Relaxed structures: BaCeN2

One point defect at a time was put into BaCeN2: N vacancy; N interstitial. The perfect cell has 32 atoms. Its lattice was held, and the atoms relaxed.

BaCeN2 (P63/mmc), relaxed in PBEsol:
{"group": "P6_3/mmc", "cell": {"a": 3.642, "c": 12.48}, "sites": [["Ba", "2d", "1/3", "2/3", 0.75], ["Ce", "2a", 0, 0, 0], ["N", "4f", "1/3", "2/3", 0.0965]]}

A neutral N vacancy in BaCeN2 (P63/mmc), 32-atom cell, spin-polarized, relaxed in PBEsol:
{"group": "P3m1", "cell": {"a": 7.284, "c": 12.48}, "sites": [["Ba", "1a", 0, 0, 0.2501], ["Ba", "1c", "2/3", "1/3", 0.7508], ["Ba", "3d", 0.0009, 0.5004, 0.2462], ["Ba", "3d", 0.1704, 0.3408, 0.7559], ["Ce", "1b", "1/3", "2/3", 0.4994], ["Ce", "1b", "1/3", "2/3", 0.9997], ["Ce", "3d", 0.3335, 0.1667, 0.0003], ["Ce", "3d", 0.3447, 0.1724, 0.4968], ["N", "1a", 0, 0, 0.9012], ["N", "1c", "2/3", "1/3", 0.0975], ["N", "1c", "2/3", "1/3", 0.4085], ["N", "3d", 0.1645, 0.3291, 0.4077], ["N", "3d", 0.1675, 0.3349, 0.0974], ["N", "3d", 0.5007, 0.0014, 0.9032], ["N", "3d", 0.5033, 0.0067, 0.5914]]}

A neutral N interstitial in BaCeN2 (P63/mmc), 32-atom cell, spin-polarized, relaxed in PBEsol:
33
Lattice="7.2837 0 0 -3.6418 6.3078 0 0 0 12.4801" pbc="T T T"
Ce 5.239 3.219 0.129
N 1.648 1.087 1.124
N 5.296 1.014 1.217
N -0.106 4.272 1.217
N 3.411 4.275 1.177
Ba -0.086 2.089 3.074
Ba 3.535 2.081 3.11
Ba 1.727 5.247 3.058
Ba -1.911 5.264 3.11
N 1.791 1.005 4.951
N 5.427 0.989 4.981
N -0.019 4.171 4.981
N 3.624 4.152 4.973
Ce 0.004 6.242 6.149
Ce 1.804 3.101 6.19
Ce 5.439 3.104 6.177
Ce 3.624 6.254 6.19
N 0.051 2.01 7.346
N 3.659 2.095 7.329
N -1.861 5.15 7.329
N 1.734 5.243 7.429
Ba 2.094 0.83 9.166
Ba 5.498 1.031 9.297
Ba -0.02 4.09 9.297
Ba 3.607 4.161 9.366
N 0.476 1.764 10.65
N 1.726 5.247 11.219
N 3.592 2.142 11.306
N -1.935 5.185 11.306
N -0.424 2.284 11.381
Ce 3.516 0.009 12.427
Ce 1.706 3.18 12.434
Ce 3.506 6.298 12.434
